Relaxed structures: TiFe

In TiFe, every Fe atom was replaced by Zn, Ru or Pt. Each began in the structure of TiFe, and the atoms and the lattice relaxed within its symmetry.

TiPt (Pm-3m), unstable to distortion according to a learned potential, relaxed in PBEsol (VASP):
{"group": "Pm-3m", "cell": {"a": 3.14}, "sites": [["Pt", "1b", 0.5, 0.5, 0.5], ["Ti", "1a", 0, 0, 0]]}

TiPt (Pm-3m), unstable to distortion according to a learned potential, relaxed in LDA (GPAW):
{"group": "Pm-3m", "cell": {"a": 3.115}, "sites": [["Pt", "1b", 0.5, 0.5, 0.5], ["Ti", "1a", 0, 0, 0]]}

TiZn (Pm-3m), held on the lattice of TiFe, relaxed in PBEsol (VASP):
{"group": "Pm-3m", "cell": {"a": 2.912}, "sites": [["Ti", "1a", 0, 0, 0], ["Zn", "1b", 0.5, 0.5, 0.5]]}

TiZn (Pm-3m), held on the lattice of TiFe, relaxed in r2SCAN (VASP):
{"group": "Pm-3m", "cell": {"a": 2.939}, "sites": [["Ti", "1a", 0, 0, 0], ["Zn", "1b", 0.5, 0.5, 0.5]]}
